Relaxed structures from a DFT study of Gd on Al's site in AlN (P63mc)

They can include metastable forms and reference structures, such as a clean host or a free molecule. Learned potentials proposed many of the starting structures, and made any amorphous part.

A periodic cell (Al31GdN32), relaxed in r2SCAN:
64
Lattice="7.7677 2.6908 -4.9791 -1.5535 8.0724 -4.9791 7.7677 2.6908 4.9791" pbc="T T T"
N 4.659 9.886 -8.059
N 7.775 9.873 -8.052
Al 3.117 8.969 -7.462
Al 6.211 8.989 -7.469
N 7.758 6.556 -5.666
N 4.679 6.268 -5.556
N 3.166 8.958 -5.57
N 6.204 9.026 -5.577
N 9.348 9.005 -5.571
N 10.856 11.617 -5.572
Gd 7.767 4.483 -5.024
Al 3.117 7.169 -4.985
Al 9.331 7.236 -4.981
Al 6.192 7.252 -4.979
Al 4.669 9.873 -4.963
Al 7.778 9.851 -4.976
Al 10.879 9.863 -4.964
Al 12.38 12.516 -4.982
N 1.574 4.498 -3.086
N 4.66 4.481 -3.071
N 10.872 4.473 -3.073
N 3.109 7.173 -3.091
N 6.215 7.176 -3.07
N 9.303 7.166 -3.079
N 12.385 7.194 -3.092
N 4.658 9.839 -3.085
N 7.771 9.831 -3.093
N 10.871 9.868 -3.066
N 13.943 9.893 -3.091
N 7.765 4.485 -2.806
Al 3.103 3.584 -2.482
Al 1.566 6.282 -2.484
Al 4.658 6.278 -2.498
Al 10.856 6.271 -2.49
Al 3.109 8.954 -2.484
Al 6.214 8.973 -2.483
Al 9.326 8.959 -2.483
Al 12.422 8.971 -2.478
Al 6.187 3.58 -2.407
Al 9.343 3.574 -2.403
Al 7.759 6.305 -2.407
N 1.8 0.754 -0.689
N 13.735 6.146 -0.687
N 3.088 3.575 -0.58
N 4.653 6.282 -0.599
N 10.819 6.257 -0.598
N 9.359 8.923 -0.591
N 6.214 8.99 -0.581
N 6.179 3.593 -0.516
N 9.334 3.579 -0.513
N 7.744 6.306 -0.515
Al 3.18 1.769 -0.001
Al 4.628 4.501 0.007
Al 7.759 4.489 0.014
Al 10.892 4.482 0.004
Al 6.182 7.195 0.007
Al 9.319 7.164 0.015
Al 12.35 7.155 -0.001
Al 7.823 9.814 -0.001
N 10.906 4.498 1.886
N 7.762 4.487 1.978
Al 6.148 3.561 2.44
Al 9.379 3.553 2.436
Al 7.757 6.348 2.44

A periodic cell (Al31GdN32, charge +2), relaxed in r2SCAN:
64
Lattice="7.7677 2.6908 -4.9791 -1.5535 8.0724 -4.9791 7.7677 2.6908 4.9791" pbc="T T T"
N 7.77 9.815 -8.069
N 4.638 9.73 -7.823
Al 3.07 8.889 -7.392
Al 6.239 8.927 -7.411
N 7.773 6.66 -5.714
Gd 7.837 4.52 -5.583
N 9.391 9.047 -5.581
N 4.71 6.249 -5.534
N 3.147 8.931 -5.523
N 6.243 9.012 -5.549
N 10.958 11.731 -5.534
Al 3.115 7.15 -4.964
Al 6.202 7.254 -4.962
Al 9.331 7.274 -4.975
Al 4.681 9.782 -5.024
Al 7.801 9.86 -5.016
Al 10.896 9.929 -4.939
Al 4.601 4.562 -4.71
Al 12.478 12.481 -4.717
N 6.265 3.627 -4.485
N 7.485 4.328 -3.193
N 1.572 4.514 -3.154
N 10.842 4.475 -3.059
N 9.287 7.113 -3.086
N 3.101 7.223 -3.076
N 6.165 7.208 -3.069
N 12.377 7.199 -3.133
N 7.784 9.81 -3.135
N 10.855 9.829 -3.052
N 4.662 9.873 -3.097
N 13.94 9.875 -3.135
N 4.518 4.545 -2.82
Al 9.313 3.507 -2.55
Al -0.003 3.771 -2.609
Al 7.683 6.295 -2.559
Al 1.593 6.292 -2.494
Al 10.879 6.271 -2.483
Al 9.32 8.916 -2.49
Al 3.12 8.998 -2.461
Al 6.21 9.007 -2.479
Al 12.425 8.957 -2.473
Al 6.016 3.478 -2.391
Al 3.013 3.56 -2.448
Al 4.612 6.352 -2.426
N 1.887 0.701 -0.726
N 7.772 6.267 -0.652
N 3.032 3.545 -0.562
N 9.336 3.611 -0.639
N 4.652 6.347 -0.564
N 10.971 6.296 -0.579
N 9.377 8.899 -0.611
N 6.223 9.024 -0.573
N 6.193 3.604 -0.395
Al 7.845 4.526 -0.052
Al 4.536 4.562 -0.084
Al 9.369 7.15 -0.053
Al 3.186 1.757 0.03
Al 10.933 4.511 -0.031
Al 6.208 7.201 -0.034
Al 7.853 9.788 -0.008
Al 6.177 3.605 1.71
N 7.815 4.512 1.941
N 10.929 4.493 1.853
Al 9.488 3.483 2.378

A periodic cell (Al31GdN32, charge -2), relaxed in r2SCAN:
64
Lattice="7.7677 2.6908 -4.9791 -1.5535 8.0724 -4.9791 7.7677 2.6908 4.9791" pbc="T T T"
N 7.769 9.873 -8.059
N 4.655 9.876 -8.037
Al 6.207 9.006 -7.462
Al 3.149 8.93 -7.443
N 7.791 6.694 -5.597
N 3.161 8.966 -5.55
N 6.186 9.046 -5.567
N 9.377 9.016 -5.565
N 10.852 11.572 -5.564
N 4.634 6.282 -5.465
Gd 7.674 4.528 -5.227
Al 3.085 7.177 -4.961
Al 6.179 7.263 -4.961
Al 9.362 7.259 -4.95
Al 7.791 9.842 -4.993
Al 12.367 12.464 -4.951
Al 10.903 9.839 -4.921
Al 4.657 9.908 -4.937
N 12.293 7.141 -3.163
N 13.935 9.986 -3.164
N 1.491 4.455 -3.065
N 4.609 4.48 -3.054
N 10.859 4.464 -3.078
N 3.075 7.184 -3.075
N 6.183 7.204 -3.054
N 9.301 7.158 -3.057
N 7.81 9.791 -3.11
N 4.648 9.917 -3.066
N 10.939 9.819 -3.018
N 7.729 4.497 -2.902
Al 3.046 3.562 -2.499
Al 6.175 3.592 -2.457
Al 9.306 3.585 -2.47
Al 1.542 6.25 -2.477
Al 4.628 6.285 -2.507
Al 7.734 6.295 -2.455
Al 10.832 6.251 -2.482
Al 9.368 8.936 -2.464
Al 3.117 8.978 -2.476
Al 6.197 9.017 -2.499
Al 12.622 8.847 -2.395
N 1.818 0.732 -0.713
N 3.07 3.558 -0.608
N 6.179 3.6 -0.565
N 9.35 3.56 -0.589
N 13.63 6.036 -0.614
N 10.785 6.248 -0.586
N 4.654 6.271 -0.615
N 7.729 6.284 -0.563
N 9.341 8.907 -0.572
N 6.211 8.999 -0.608
Al 3.159 1.766 -0.002
Al 4.618 4.481 -0.025
Al 7.783 4.463 -0.02
Al 10.897 4.459 -0.012
Al 9.273 7.14 0.041
Al 12.327 7.144 0.019
Al 6.186 7.198 -0.027
Al 7.807 9.816 -0.003
N 7.905 4.392 1.863
N 10.95 4.47 1.871
Al 9.437 3.509 2.413
Al 6.145 3.779 2.53
Al 7.558 6.228 2.526

A periodic cell (Al31GdN32, charge -2, atomic moments summing to 0.9 μB), relaxed in r2SCAN:
64
Lattice="7.7677 2.6908 -4.9791 -1.5535 8.0724 -4.9791 7.7677 2.6908 4.9791" pbc="T T T"
N 4.648 9.859 -8.045
N 7.769 9.854 -8.043
Al 6.205 8.975 -7.46
Al 3.111 8.952 -7.448
N 7.749 6.693 -5.627
N 3.181 8.962 -5.562
N 6.185 9.047 -5.574
N 9.366 9.011 -5.565
N 10.846 11.579 -5.563
N 4.655 6.271 -5.519
Gd 7.753 4.473 -5.289
Al 3.095 7.173 -4.977
Al 9.33 7.243 -4.959
Al 6.176 7.272 -4.951
Al 4.665 9.902 -4.964
Al 7.778 9.854 -4.992
Al 12.36 12.496 -4.956
Al 10.885 9.846 -4.939
N 1.54 4.493 -3.092
N 10.878 4.474 -3.061
N 3.089 7.176 -3.085
N 9.315 7.169 -3.069
N 12.386 7.169 -3.106
N 7.793 9.819 -3.117
N 4.635 9.859 -3.095
N 13.947 9.898 -3.11
N 4.607 4.482 -3.047
N 6.184 7.214 -3.049
N 10.9 9.839 -3.038
N 7.744 4.486 -2.91
Al 3.043 3.548 -2.467
Al -0.039 3.615 -2.477
Al 6.186 3.589 -2.477
Al 9.303 3.587 -2.474
Al 1.554 6.267 -2.472
Al 4.641 6.282 -2.49
Al 7.743 6.284 -2.48
Al 10.861 6.267 -2.478
Al 3.108 8.961 -2.47
Al 6.207 9.041 -2.461
Al 9.33 8.952 -2.469
Al 12.486 8.923 -2.442
N 1.914 0.683 -0.669
N 3.083 3.57 -0.568
N 6.173 3.598 -0.578
N 9.329 3.571 -0.581
N 13.587 6.066 -0.635
N 10.777 6.249 -0.593
N 4.649 6.272 -0.594
N 7.726 6.296 -0.582
N 9.354 8.895 -0.582
N 6.206 8.981 -0.562
Al 3.187 1.765 0.019
Al 4.637 4.485 0.003
Al 7.759 4.483 -0.021
Al 10.878 4.465 -0.008
Al 9.28 7.139 0.015
Al 12.309 7.145 0.031
Al 6.189 7.179 -0.001
Al 7.821 9.8 0.015
N 7.786 4.482 1.862
N 10.907 4.47 1.87
Al 9.353 3.545 2.478
Al 6.184 3.589 2.518

A periodic cell (Al31GdN32, charge -4), relaxed in r2SCAN:
64
Lattice="7.7677 2.6908 -4.9791 -1.5535 8.0724 -4.9791 7.7677 2.6908 4.9791" pbc="T T T"
N 4.611 9.842 -7.954
N 7.812 9.719 -7.804
Al 3.012 8.987 -7.371
Al 6.186 8.967 -7.406
N 0.409 8.725 -6.15
N 7.739 6.608 -5.659
N 4.646 6.286 -5.521
N 9.433 8.928 -5.498
N 3.088 8.975 -5.468
N 6.129 8.995 -5.542
N 10.97 11.586 -5.496
Gd 7.98 4.362 -5.305
Al 7.791 9.797 -5.112
Al 4.604 4.473 -4.945
Al 9.326 7.123 -4.882
Al 3.076 7.192 -4.919
Al 6.194 7.231 -4.946
Al -0.03 7.337 -4.86
Al 4.617 9.865 -4.929
Al 10.9 9.853 -4.889
Al 12.487 12.586 -4.879
N 7.754 9.748 -3.24
N 1.589 4.469 -3.061
N 6.203 7.177 -3.052
N 12.375 7.226 -3.08
N 4.694 9.843 -3.066
N 13.91 9.886 -3.078
N 4.651 4.491 -3.05
N 3.132 7.163 -3.024
N 9.317 7.226 -2.979
N 10.846 9.882 -2.989
Al 9.294 3.603 -2.807
N 11.025 4.52 -2.832
N 7.69 4.532 -2.575
Al 3.106 3.546 -2.477
Al -0.02 3.664 -2.527
Al 6.248 8.986 -2.48
Al 6.182 3.565 -2.417
Al 1.612 6.219 -2.386
Al 4.679 6.267 -2.449
Al 7.77 6.32 -2.413
Al 10.864 6.302 -2.426
Al 3.19 8.953 -2.384
Al 9.258 9.039 -2.391
Al 12.398 8.985 -2.437
N 13.684 6.143 -0.684
N 3.113 3.569 -0.593
N 4.675 6.268 -0.553
N 10.809 6.34 -0.562
N 6.231 8.962 -0.599
N 6.131 3.561 -0.503
N 7.749 6.362 -0.501
N 9.306 8.98 -0.488
N 9.363 3.565 -0.444
Al 7.758 4.49 -0.202
Al 10.949 4.5 -0.133
Al 4.613 4.477 0.023
Al 6.196 7.216 0.024
Al 2.952 1.726 0.117
Al 9.299 7.212 0.053
N 10.966 4.553 1.739
N 7.707 4.519 1.891
Al 9.382 3.549 2.07
Al 6.137 3.566 2.45

A periodic cell (Al31GdN32, charge -4, atomic moments summing to 1.1 μB), relaxed in r2SCAN:
64
Lattice="7.7677 2.6908 -4.9791 -1.5535 8.0724 -4.9791 7.7677 2.6908 4.9791" pbc="T T T"
N 4.604 9.846 -7.97
N 7.793 9.679 -7.806
Al 3.018 8.991 -7.398
Al 6.169 8.952 -7.413
N 7.696 6.609 -5.711
N 4.613 6.305 -5.534
N 9.413 8.916 -5.502
N 3.062 8.985 -5.492
N 6.116 9.007 -5.542
N 10.966 11.607 -5.502
Al 7.783 9.799 -5.103
Gd 7.919 4.397 -4.981
Al 6.17 7.237 -4.975
Al 9.315 7.073 -4.915
Al 3.046 7.21 -4.924
Al 4.597 9.869 -4.938
Al 10.89 9.857 -4.912
Al 12.514 12.613 -4.915
Al -0.025 7.367 -4.841
N 7.751 9.791 -3.228
N 1.581 4.46 -3.073
N 4.661 4.489 -3.075
N 6.21 7.172 -3.075
N 12.373 7.244 -3.096
N 4.695 9.855 -3.074
N 13.894 9.88 -3.096
N 3.12 7.168 -3.029
N 9.31 7.235 -2.991
N 10.835 9.889 -3.012
N 11.048 4.556 -2.826
Al 9.383 3.551 -2.66
N 7.714 4.516 -2.584
Al 3.107 3.549 -2.489
Al 4.675 6.27 -2.47
Al 6.247 8.989 -2.489
Al 12.384 8.995 -2.453
Al 6.177 3.56 -2.403
Al 1.6 6.203 -2.391
Al 7.773 6.324 -2.402
Al 10.867 6.326 -2.434
Al 3.195 8.967 -2.391
Al 9.258 9.035 -2.419
N 1.82 0.742 -1.101
N 13.659 6.174 -0.731
N 3.141 3.578 -0.614
N 4.667 6.275 -0.581
N 10.793 6.344 -0.563
N 6.239 8.944 -0.613
N 6.135 3.567 -0.513
N 9.376 3.555 -0.544
N 7.746 6.357 -0.513
N 9.285 9 -0.513
Al 7.762 4.487 -0.206
Al 10.94 4.504 -0.125
Al 4.616 4.49 0.011
Al 6.188 7.21 0.012
Al 9.287 7.228 0.042
Al 12.353 7.182 0.004
Al 2.927 1.719 0.137
N 7.703 4.521 1.808
N 10.931 4.535 1.751
Al 9.335 3.579 2.14
Al 6.149 3.595 2.43
Al 7.728 6.331 2.43

A periodic cell (Al31GdN32, charge -3, atomic moments summing to 0.5 μB), relaxed in r2SCAN:
64
Lattice="7.7677 2.6908 -4.9791 -1.5535 8.0724 -4.9791 7.7677 2.6908 4.9791" pbc="T T T"
N 7.771 9.862 -8.052
N 4.654 9.864 -8.033
Al 6.208 8.991 -7.459
Al 3.143 8.929 -7.436
N 7.758 6.743 -5.578
N 9.385 9.016 -5.559
N 6.175 9.06 -5.568
N 10.855 11.564 -5.558
N 4.631 6.284 -5.46
N 3.171 8.97 -5.546
Gd 7.729 4.494 -5.312
Al 3.082 7.178 -4.962
Al 7.789 9.839 -4.995
Al 6.17 7.279 -4.939
Al 9.339 7.251 -4.944
Al 10.905 9.837 -4.911
Al 4.659 9.926 -4.94
Al 12.361 12.488 -4.943
N 12.316 7.136 -3.162
N 13.948 9.969 -3.164
N 1.501 4.466 -3.071
N 10.87 4.468 -3.071
N 3.071 7.185 -3.074
N 9.311 7.165 -3.055
N 7.815 9.796 -3.116
N 4.641 9.905 -3.073
N 4.591 4.485 -3.039
N 6.169 7.22 -3.039
N 10.939 9.818 -3.01
N 7.738 4.49 -2.9
Al 3.026 3.546 -2.483
Al 6.179 3.591 -2.488
Al 9.304 3.586 -2.485
Al 1.541 6.247 -2.466
Al 4.624 6.289 -2.497
Al 7.737 6.289 -2.489
Al 10.845 6.257 -2.48
Al 9.364 8.941 -2.457
Al 3.118 8.979 -2.465
Al 6.2 9.045 -2.483
Al 12.645 8.833 -2.385
N 1.879 0.699 -0.711
N 3.065 3.56 -0.594
N 6.168 3.604 -0.594
N 9.357 3.555 -0.608
N 13.561 6.038 -0.597
N 4.652 6.272 -0.607
N 7.72 6.294 -0.595
N 10.765 6.25 -0.588
N 9.342 8.898 -0.567
N 6.206 9.003 -0.593
Al 7.782 4.466 -0.055
Al 3.167 1.769 0.007
Al 4.621 4.479 -0.024
Al 10.898 4.463 -0.015
Al 9.258 7.131 0.04
Al 12.305 7.146 0.041
Al 6.189 7.196 -0.026
Al 7.809 9.812 0.006
N 7.901 4.402 1.788
N 10.948 4.463 1.864
Al 9.409 3.525 2.423
Al 7.595 6.218 2.548
Al 6.175 3.749 2.551

A periodic cell (Al31GdN32, charge -3, atomic moments summing to 1.4 μB), relaxed in r2SCAN:
64
Lattice="7.7677 2.6908 -4.9791 -1.5535 8.0724 -4.9791 7.7677 2.6908 4.9791" pbc="T T T"
N 4.652 9.842 -8.048
N 7.766 9.843 -8.043
Al 3.106 8.942 -7.45
Al 6.211 8.959 -7.455
N 7.74 6.694 -5.564
N 3.185 8.957 -5.564
N 9.372 9.012 -5.564
N 6.185 9.058 -5.57
N 10.854 11.578 -5.565
N 4.65 6.273 -5.507
Gd 7.763 4.476 -5.188
Al 3.09 7.173 -4.973
Al 9.333 7.246 -4.956
Al 4.662 9.912 -4.961
Al 7.784 9.864 -4.98
Al 12.363 12.494 -4.957
Al 6.167 7.287 -4.938
Al 10.894 9.844 -4.935
N 1.523 4.502 -3.095
N 10.885 4.481 -3.064
N 3.081 7.179 -3.08
N 9.329 7.179 -3.068
N 12.397 7.155 -3.096
N 7.807 9.842 -3.108
N 4.621 9.867 -3.096
N 13.974 9.888 -3.096
N 4.571 4.48 -3.042
N 6.163 7.238 -3.042
N 10.919 9.83 -3.036
N 7.736 4.492 -2.822
Al 6.146 3.573 -2.497
Al 9.328 3.573 -2.491
Al 1.547 6.258 -2.47
Al 4.633 6.283 -2.483
Al 7.737 6.329 -2.498
Al 10.873 6.27 -2.476
Al 3.112 8.968 -2.471
Al 9.335 8.968 -2.471
Al 2.985 3.515 -2.448
Al 12.522 8.904 -2.433
Al 6.207 9.095 -2.447
N 1.916 0.676 -0.607
N 6.134 3.577 -0.63
N 9.364 3.552 -0.63
N 13.6 6.078 -0.586
N 10.774 6.242 -0.591
N 4.655 6.27 -0.586
N 7.728 6.337 -0.63
N 9.361 8.891 -0.585
N 3.089 3.576 -0.548
N 6.205 8.973 -0.549
Al 7.754 4.482 -0.214
Al 3.195 1.766 0.018
Al 4.646 4.48 0.015
Al 10.876 4.454 -0.001
Al 9.273 7.135 0.019
Al 12.299 7.143 0.041
Al 6.201 7.173 0.015
Al 7.826 9.787 0.018
N 7.764 4.476 1.596
N 10.907 4.446 1.871
Al 6.281 3.635 2.525
Al 9.245 3.621 2.507
Al 7.751 6.181 2.525

A periodic cell (Al31GdN32, charge -1, atomic moments summing to 0.4 μB), relaxed in r2SCAN:
64
Lattice="7.7677 2.6908 -4.9791 -1.5535 8.0724 -4.9791 7.7677 2.6908 4.9791" pbc="T T T"
N 7.767 9.867 -8.057
N 4.653 9.872 -8.045
Al 3.127 8.945 -7.45
Al 6.205 8.99 -7.464
N 7.786 6.665 -5.629
N 3.16 8.96 -5.56
N 6.188 9.038 -5.574
N 9.361 9.017 -5.57
N 10.844 11.585 -5.569
N 4.654 6.271 -5.512
Gd 7.695 4.518 -5.179
Al 3.097 7.17 -4.971
Al 6.185 7.261 -4.972
Al 9.355 7.258 -4.96
Al 7.779 9.848 -4.989
Al 4.658 9.889 -4.953
Al 12.364 12.47 -4.96
Al 10.888 9.847 -4.943
N 1.523 4.472 -3.077
N 4.628 4.477 -3.065
N 10.864 4.468 -3.077
N 3.091 7.174 -3.083
N 6.194 7.191 -3.064
N 9.302 7.163 -3.066
N 12.348 7.166 -3.122
N 7.787 9.808 -3.106
N 4.647 9.883 -3.076
N 13.941 9.924 -3.122
N 10.909 9.835 -3.039
N 7.736 4.491 -2.871
Al 3.069 3.57 -2.493
Al 9.311 3.582 -2.452
Al 1.552 6.265 -2.48
Al 4.642 6.277 -2.501
Al 10.843 6.26 -2.485
Al 9.342 8.947 -2.472
Al 3.108 8.961 -2.48
Al 6.201 8.995 -2.493
Al 6.179 3.585 -2.437
Al 7.742 6.293 -2.438
Al 12.504 8.915 -2.438
N 1.811 0.737 -0.706
N 3.08 3.567 -0.595
N 9.334 3.568 -0.562
N 13.648 6.053 -0.649
N 10.792 6.249 -0.595
N 4.651 6.272 -0.604
N 9.346 8.912 -0.581
N 6.208 8.986 -0.595
N 6.178 3.594 -0.544
N 7.734 6.289 -0.544
Al 3.163 1.764 -0.002
Al 4.625 4.487 -0.007
Al 7.768 4.473 -0.002
Al 10.886 4.466 -0.01
Al 9.291 7.15 0.025
Al 12.33 7.141 0.006
Al 6.184 7.188 -0.007
Al 7.811 9.816 -0.003
N 7.83 4.438 1.925
N 10.925 4.481 1.873
Al 9.41 3.525 2.424
Al 6.144 3.646 2.497
Al 7.673 6.294 2.496

A periodic cell (Al31GdN32, charge +1, atomic moments summing to 0.8 μB), relaxed in r2SCAN:
64
Lattice="7.7677 2.6908 -4.9791 -1.5535 8.0724 -4.9791 7.7677 2.6908 4.9791" pbc="T T T"
N 4.659 9.892 -8.054
N 7.77 9.881 -8.045
Al 3.125 8.969 -7.469
Al 6.202 8.991 -7.46
N 4.677 6.268 -5.555
N 7.747 6.526 -5.644
N 3.17 8.95 -5.574
N 6.198 9.02 -5.569
N 9.33 9.003 -5.566
N 10.846 11.632 -5.567
Gd 7.829 4.43 -5.066
Al 3.123 7.165 -4.978
Al 6.184 7.247 -4.968
Al 9.323 7.239 -4.97
Al 4.671 9.879 -4.958
Al 7.765 9.853 -4.975
Al 10.865 9.869 -4.966
Al 12.372 12.517 -4.969
N 1.562 4.501 -3.076
N 4.652 4.487 -3.062
N 10.861 4.474 -3.065
N 3.105 7.175 -3.084
N 6.208 7.18 -3.063
N 9.294 7.163 -3.074
N 12.377 7.194 -3.085
N 4.649 9.848 -3.075
N 7.769 9.828 -3.084
N 10.867 9.87 -3.067
N 13.943 9.897 -3.086
N 7.758 4.487 -2.834
Al 3.097 3.593 -2.482
Al -0.019 3.66 -2.53
Al 1.563 6.286 -2.478
Al 4.654 6.283 -2.488
Al 10.845 6.277 -2.482
Al 3.103 8.955 -2.48
Al 6.204 8.972 -2.481
Al 9.329 8.953 -2.491
Al 12.419 8.975 -2.482
Al 6.182 3.587 -2.407
Al 9.331 3.579 -2.391
Al 7.749 6.302 -2.408
N 1.905 0.696 -0.723
N 13.735 6.164 -0.671
N 3.077 3.575 -0.577
N 4.642 6.288 -0.59
N 10.816 6.263 -0.591
N 9.366 8.925 -0.596
N 6.208 9.001 -0.577
N 6.171 3.597 -0.513
N 9.318 3.587 -0.501
N 7.737 6.308 -0.514
Al 3.228 1.797 0.022
Al 4.622 4.509 0.011
Al 7.743 4.497 0.02
Al 10.881 4.49 0.004
Al 6.174 7.195 0.011
Al 9.311 7.16 0.022
Al 12.34 7.166 0.012
Al 7.824 9.761 0.022
N 10.908 4.501 1.895
N 7.76 4.485 1.999
Al 6.136 3.567 2.441
Al 9.381 3.553 2.378

A periodic cell (Al77GdN78), relaxed in r2SCAN:
156
Lattice="10.8748 2.6908 4.9791 6.2141 5.3816 -9.9581 -1.5535 8.0724 9.9581" pbc="T T T"
Al 7.791 6.269 -7.377
N 10.863 6.276 -5.55
N 4.632 6.266 -5.5
N 7.786 6.269 -5.496
Al 6.209 7.181 -4.982
Al 12.412 7.17 -4.965
Al 4.657 4.477 -4.943
Al 7.765 4.482 -4.937
Al 9.327 7.18 -4.94
N 6.213 7.179 -3.07
N 12.424 7.176 -3.06
N 15.53 7.183 -3.066
N 7.774 9.863 -3.054
N 10.869 9.871 -3.063
N 13.979 9.864 -3.066
N 4.662 4.483 -3.05
N 7.769 4.48 -3.042
N 9.331 7.177 -3.045
Al 3.106 3.588 -2.477
Al 6.213 3.583 -2.469
Al 4.663 6.284 -2.48
Al 7.763 6.284 -2.483
Al 10.877 6.273 -2.458
Al 13.979 6.278 -2.477
Al 6.213 8.969 -2.478
Al 9.324 8.97 -2.467
Al 12.421 8.972 -2.474
Al 15.507 8.959 -2.401
N 3.095 3.582 -0.572
N 6.209 3.585 -0.574
N 4.662 6.281 -0.577
N 7.761 6.285 -0.586
N 10.879 6.271 -0.552
N 13.986 6.28 -0.584
N 6.213 8.97 -0.575
N 9.332 8.962 -0.575
N 12.426 8.976 -0.579
N 7.809 11.611 -0.576
N 4.663 11.682 -0.57
N 10.887 11.656 -0.577
N 13.987 11.661 -0.575
Al 3.187 1.774 0.01
Al 4.656 4.488 0.012
Al 7.754 4.496 0
Al 3.126 7.202 0.018
Al 6.211 7.178 0.013
Al 9.313 7.176 0
Al 12.441 7.184 0.002
Al 7.779 9.842 0.018
Al 4.666 9.878 0.016
Al 10.876 9.866 0.017
Al 13.97 9.873 0.035
Al 6.275 12.504 0.012
Al 9.337 12.55 0.012
Al 12.433 12.555 0.015
Al 10.876 4.484 0.058
N 3.106 1.789 1.916
N 1.543 4.489 1.913
N 4.643 4.486 1.91
N 7.732 4.499 1.886
N 3.111 7.183 1.916
N 6.207 7.181 1.914
N 9.294 7.195 1.887
N 12.453 7.198 1.888
N 4.66 9.88 1.915
N 7.76 9.871 1.915
N 10.871 9.867 1.917
N 13.981 9.879 1.927
N 6.218 12.567 1.916
N 9.32 12.558 1.915
N 12.424 12.551 1.913
N 15.53 12.563 1.931
N 10.874 4.486 2.003
N -0.003 1.798 2.182
Al 3.093 3.586 2.503
Al 6.193 3.59 2.504
Al 9.25 3.553 2.455
Al 1.558 6.286 2.502
Al 4.658 6.28 2.503
Al 7.761 6.283 2.496
Al 10.873 6.359 2.456
Al 3.111 8.975 2.502
Al 6.21 8.975 2.504
Al 9.312 8.982 2.506
Al 12.432 8.985 2.509
Al 4.66 11.673 2.505
Al 7.768 11.662 2.509
Al 10.871 11.66 2.507
Al 13.979 11.668 2.514
Al 9.324 14.349 2.511
Al 12.423 14.339 2.508
N 9.065 3.447 4.303
N 10.872 6.571 4.304
N 3.084 3.586 4.405
N 6.144 3.582 4.402
N 1.563 6.282 4.398
N 4.658 6.282 4.403
N 7.774 6.275 4.403
N 3.113 8.971 4.397
N 6.21 8.973 4.404
N 9.291 9.029 4.404
N 12.451 9.031 4.406
N 4.659 11.667 4.408
N 7.756 11.675 4.408
N 10.861 11.662 4.406
N 13.987 11.68 4.412
N 12.389 14.304 4.405
N -0.007 3.621 4.457
Gd 10.874 4.486 4.941
Al 1.552 4.496 5.013
Al 4.625 4.49 4.997
Al 7.684 4.467 4.987
Al 3.109 7.183 4.994
Al 6.212 7.177 4.99
Al 9.296 7.255 4.987
Al 12.448 7.254 4.989
Al 1.565 9.871 4.978
Al 4.66 9.87 4.992
Al 7.747 9.893 5.001
Al 10.87 9.879 4.995
Al 12.413 12.536 5.003
Al 9.313 12.559 5.001
Al 13.925 15.196 4.989
N 0.007 7.146 6.867
N 3.109 7.179 6.895
N 6.219 7.174 6.89
N 9.323 7.181 6.89
N 1.584 9.879 6.864
N 4.67 9.868 6.888
N 7.765 9.875 6.901
N 10.875 9.871 6.898
N 9.32 12.557 6.902
N 12.423 12.553 6.903
Al 0.069 8.932 7.435
Al 1.563 6.27 7.487
Al 4.663 6.281 7.483
Al 7.772 6.278 7.482
Al 3.124 8.972 7.483
Al 6.217 8.968 7.48
Al 9.319 8.976 7.482
Al 7.771 11.664 7.503
Al 10.869 11.662 7.498
Al 10.87 6.312 7.556
N 0.255 8.826 9.283
N 3.174 8.963 9.381
N 6.229 8.965 9.376
N 9.325 8.968 9.375
N 7.772 11.666 9.408
N 10.87 11.662 9.404
Al 9.311 7.186 9.996
Al 4.693 9.868 9.979
Al 7.775 9.856 9.96
Al 10.879 9.855 9.96
N 7.764 9.839 11.847
N 4.664 9.868 11.878
Al 9.323 8.975 12.462

A periodic cell (Al31GdN32), relaxed in HSE06:
64
Lattice="7.7677 2.6908 -4.9791 -1.5535 8.0724 -4.9791 7.7677 2.6908 4.9791" pbc="T T T"
N 4.659 9.889 -8.061
N 7.775 9.874 -8.053
Al 3.12 8.968 -7.464
Al 6.209 8.991 -7.47
N 7.76 6.574 -5.668
N 4.681 6.265 -5.557
N 3.17 8.956 -5.573
N 6.204 9.03 -5.578
N 9.346 9.011 -5.574
N 10.85 11.616 -5.574
Gd 7.769 4.484 -5.026
Al 3.12 7.167 -4.986
Al 9.333 7.245 -4.985
Al 6.192 7.258 -4.982
Al 4.668 9.872 -4.963
Al 7.777 9.855 -4.974
Al 10.877 9.864 -4.967
Al 12.373 12.51 -4.985
N 1.575 4.501 -3.087
N 4.66 4.481 -3.071
N 10.871 4.472 -3.074
N 3.113 7.171 -3.093
N 6.217 7.176 -3.072
N 9.3 7.165 -3.082
N 12.383 7.193 -3.091
N 4.657 9.838 -3.087
N 7.771 9.829 -3.093
N 10.873 9.866 -3.068
N 13.944 9.895 -3.092
N 7.763 4.486 -2.787
Al 3.102 3.584 -2.484
Al -0.009 3.662 -2.538
Al 1.568 6.285 -2.487
Al 4.66 6.279 -2.496
Al 10.852 6.27 -2.492
Al 3.108 8.952 -2.487
Al 6.214 8.974 -2.483
Al 9.327 8.957 -2.485
Al 12.424 8.971 -2.48
Al 6.184 3.58 -2.399
Al 9.342 3.574 -2.398
Al 7.759 6.306 -2.399
N 1.815 0.744 -0.692
N 13.721 6.136 -0.689
N 3.088 3.575 -0.582
N 4.653 6.282 -0.597
N 10.816 6.256 -0.6
N 9.364 8.919 -0.595
N 6.215 8.991 -0.581
N 6.177 3.592 -0.511
N 9.33 3.582 -0.512
N 7.745 6.306 -0.511
Al 3.187 1.767 -0.004
Al 4.626 4.5 0.01
Al 7.756 4.49 0.021
Al 10.888 4.481 0.005
Al 6.183 7.195 0.009
Al 9.319 7.164 0.016
Al 12.345 7.151 -0.002
Al 7.831 9.808 -0.003
N 10.908 4.498 1.886
N 7.762 4.487 1.986
Al 6.144 3.557 2.441
Al 9.384 3.55 2.436
